Relaxed structures: CaNb2Ru3

In CaNb2Ru3, one Ru atom in 12 (14-fold site) was replaced by Mn, Ir or Au. All runs used one cell of 24 atoms, in which the atoms and the lattice relaxed.

CaNb2Ru3 (P4/mmm), relaxed in HSE12s:
{"group": "P4/mmm", "cell": {"a": 3.174, "c": 10.128}, "sites": [["Ca", "1a", 0, 0, 0], ["Nb", "2g", 0, 0, 0.3377], ["Ru", "1d", 0.5, 0.5, 0.5], ["Ru", "2h", 0.5, 0.5, 0.2098]]}

Mn substituting for Ru (14-fold site) in CaNb2Ru3 (P4/mmm), 1 in 12, relaxed in r2SCAN:
{"group": "I4/mmm", "cell": {"a": 6.357, "c": 20.286}, "sites": [["Ca", "8f", 0.25, 0.25, 0.25], ["Mn", "2a", 0, 0, 0], ["Nb", "16m", 0.2479, 0.2479, 0.0799], ["Ru", "2b", 0, 0, 0.5], ["Ru", "4c", 0, 0.5, 0], ["Ru", "4e", 0, 0, 0.1464], ["Ru", "4e", 0, 0, 0.3536], ["Ru", "8g", 0, 0.5, 0.1467]]}

Mn substituting for Ru (14-fold site) in CaNb2Ru3 (P4/mmm), 1 in 12, relaxed in PBEsol:
{"group": "I4/mmm", "cell": {"a": 6.295, "c": 20.176}, "sites": [["Ca", "8f", 0.25, 0.25, 0.25], ["Mn", "2a", 0, 0, 0], ["Nb", "16m", 0.2478, 0.2478, 0.0796], ["Ru", "2b", 0, 0, 0.5], ["Ru", "4c", 0, 0.5, 0], ["Ru", "4e", 0, 0, 0.1474], ["Ru", "4e", 0, 0, 0.353], ["Ru", "8g", 0, 0.5, 0.1474]]}

Mn substituting for Ru (14-fold site) in CaNb2Ru3 (P4/mmm), 1 in 12, relaxed in HSE06:
{"group": "I4/mmm", "cell": {"a": 6.345, "c": 20.194}, "sites": [["Ca", "8f", 0.25, 0.25, 0.25], ["Mn", "2a", 0, 0, 0], ["Nb", "16m", 0.248, 0.248, 0.08], ["Ru", "2b", 0, 0, 0.5], ["Ru", "4c", 0, 0.5, 0], ["Ru", "4e", 0, 0, 0.1456], ["Ru", "4e", 0, 0, 0.3544], ["Ru", "8g", 0, 0.5, 0.1459]]}

Mn substituting for Ru (14-fold site) in CaNb2Ru3 (P4/mmm), 1 in 12, relaxed in HSE12s:
{"group": "I4/mmm", "cell": {"a": 6.343, "c": 20.159}, "sites": [["Ca", "8f", 0.25, 0.25, 0.25], ["Mn", "2a", 0, 0, 0], ["Nb", "16m", 0.2481, 0.2481, 0.0801], ["Ru", "2b", 0, 0, 0.5], ["Ru", "4c", 0, 0.5, 0], ["Ru", "4e", 0, 0, 0.1451], ["Ru", "4e", 0, 0, 0.3547], ["Ru", "8g", 0, 0.5, 0.1456]]}

Ir substituting for Ru (14-fold site) in CaNb2Ru3 (P4/mmm), 1 in 12, relaxed in r2SCAN:
{"group": "I4/mmm", "cell": {"a": 6.384, "c": 20.392}, "sites": [["Ca", "8f", 0.25, 0.25, 0.25], ["Ir", "2a", 0, 0, 0], ["Nb", "16m", 0.249, 0.249, 0.4191], ["Ru", "2b", 0, 0, 0.5], ["Ru", "4c", 0, 0.5, 0], ["Ru", "4e", 0, 0, 0.1455], ["Ru", "4e", 0, 0, 0.3536], ["Ru", "8g", 0, 0.5, 0.1461]]}

Ir substituting for Ru (14-fold site) in CaNb2Ru3 (P4/mmm), 1 in 12, relaxed in PBEsol:
{"group": "I4/mmm", "cell": {"a": 6.33, "c": 20.25}, "sites": [["Ca", "8f", 0.25, 0.25, 0.25], ["Ir", "2a", 0, 0, 0], ["Nb", "16m", 0.2489, 0.2489, 0.4193], ["Ru", "2b", 0, 0, 0.5], ["Ru", "4c", 0, 0.5, 0], ["Ru", "4e", 0, 0, 0.1462], ["Ru", "4e", 0, 0, 0.3527], ["Ru", "8g", 0, 0.5, 0.1468]]}

Ir substituting for Ru (14-fold site) in CaNb2Ru3 (P4/mmm), 1 in 12, relaxed in HSE06:
{"group": "I4/mmm", "cell": {"a": 6.365, "c": 20.446}, "sites": [["Ca", "8f", 0.25, 0.25, 0.25], ["Ir", "2a", 0, 0, 0], ["Nb", "16m", 0.2489, 0.2489, 0.4188], ["Ru", "2b", 0, 0, 0.5], ["Ru", "4c", 0, 0.5, 0], ["Ru", "4e", 0, 0, 0.1431], ["Ru", "4e", 0, 0, 0.3563], ["Ru", "8g", 0, 0.5, 0.1442]]}

Ir substituting for Ru (14-fold site) in CaNb2Ru3 (P4/mmm), 1 in 12, relaxed in HSE12s:
{"group": "I4/mmm", "cell": {"a": 6.355, "c": 20.445}, "sites": [["Ca", "8f", 0.25, 0.25, 0.25], ["Ir", "2a", 0, 0, 0], ["Nb", "16m", 0.2489, 0.2489, 0.4189], ["Ru", "2b", 0, 0, 0.5], ["Ru", "4c", 0, 0.5, 0], ["Ru", "4e", 0, 0, 0.1424], ["Ru", "4e", 0, 0, 0.3571], ["Ru", "8g", 0, 0.5, 0.1438]]}

Au substituting for Ru (14-fold site) in CaNb2Ru3 (P4/mmm), 1 in 12, relaxed in r2SCAN:
{"group": "I4/mmm", "cell": {"a": 6.425, "c": 20.338}, "sites": [["Au", "2a", 0, 0, 0], ["Ca", "8f", 0.25, 0.25, 0.25], ["Nb", "16m", 0.2478, 0.2478, 0.4183], ["Ru", "2b", 0, 0, 0.5], ["Ru", "4c", 0, 0.5, 0], ["Ru", "4e", 0, 0, 0.1453], ["Ru", "4e", 0, 0, 0.3531], ["Ru", "8g", 0, 0.5, 0.1467]]}

Au substituting for Ru (14-fold site) in CaNb2Ru3 (P4/mmm), 1 in 12, relaxed in PBEsol:
{"group": "I4/mmm", "cell": {"a": 6.366, "c": 20.224}, "sites": [["Au", "2a", 0, 0, 0], ["Ca", "8f", 0.25, 0.25, 0.25], ["Nb", "16m", 0.2475, 0.2475, 0.4184], ["Ru", "2b", 0, 0, 0.5], ["Ru", "4c", 0, 0.5, 0], ["Ru", "4e", 0, 0, 0.1459], ["Ru", "4e", 0, 0, 0.3522], ["Ru", "8g", 0, 0.5, 0.1474]]}

Au substituting for Ru (14-fold site) in CaNb2Ru3 (P4/mmm), 1 in 12, relaxed in HSE06:
{"group": "I4/mmm", "cell": {"a": 6.411, "c": 20.203}, "sites": [["Au", "2a", 0, 0, 0], ["Ca", "8f", 0.25, 0.25, 0.25], ["Nb", "16m", 0.2483, 0.2483, 0.4184], ["Ru", "2b", 0, 0, 0.5], ["Ru", "4c", 0, 0.5, 0], ["Ru", "4e", 0, 0, 0.1447], ["Ru", "4e", 0, 0, 0.3535], ["Ru", "8g", 0, 0.5, 0.1464]]}

Au substituting for Ru (14-fold site) in CaNb2Ru3 (P4/mmm), 1 in 12, relaxed in HSE12s:
{"group": "I4/mmm", "cell": {"a": 6.401, "c": 20.174}, "sites": [["Au", "2a", 0, 0, 0], ["Ca", "8f", 0.25, 0.25, 0.25], ["Nb", "16m", 0.2483, 0.2483, 0.4184], ["Ru", "2b", 0, 0, 0.5], ["Ru", "4c", 0, 0.5, 0], ["Ru", "4e", 0, 0, 0.1446], ["Ru", "4e", 0, 0, 0.3536], ["Ru", "8g", 0, 0.5, 0.1461]]}
